CaPdAl4 (Cmcm)

This crystal was modelled from CaPdIn4 (Cmcm) by replacing In by Al.

We optimised the atoms and lattice with plane-wave r2SCAN in VASP, keeping the symmetry. For comparison we relaxed it with the machine-learned potential PET-OMat-S.

Computing times, on virtual CPUs of a shared Intel Xeon server
Method | k-points | One run
r2SCAN (VASP) | 8×8×5 | not given
r2SCAN (GPAW) | 8×8×5 | 8.6 min on 8 CPUs
PET-OMat-S | n/a | under 1 s on 1 CPU
One run is the wall time to compute the 12-atom cell from scratch, at fixed geometry with those k-points, plus any analysis of its bands, orbitals and charges, which differs between methods.

The density of states is a broadened average over interpolated bands, and can be 20% or more from the value at the Fermi level itself.

Method | Formation energy (eV/atom) | Volume per atom (Å³) | Bulk modulus (GPa) | Density of states within 0.4 eV of E_F (states/eV per atom)
r2SCAN | −0.511 | 18.66 | n/a | 0.30
PET-OMat-S | −0.487 | 19.00 | 72 | n/a

It has no band gap in r2SCAN.

At 0 K, PET-OMat-S finds no imaginary vibration in a supercell of 24 atoms.

The crystal is orthorhombic (Cmcm). Its primitive cell in POSCAR format:
CaPdAl4
1.0
2.1003 -7.8584 0
2.1003 7.8584 0
0 0 6.7844
Ca Pd Al
2 2 8
Direct
0.6216 0.3784 0.75
0.3784 0.6216 0.25
0.2747 0.7253 0.75
0.7253 0.2747 0.25
0 0 0.5
0 0 0
0.4295 0.5705 0.75
0.5705 0.4295 0.25
0.8166 0.1834 0.554
0.1834 0.8166 0.446
0.1834 0.8166 0.054
0.8166 0.1834 0.946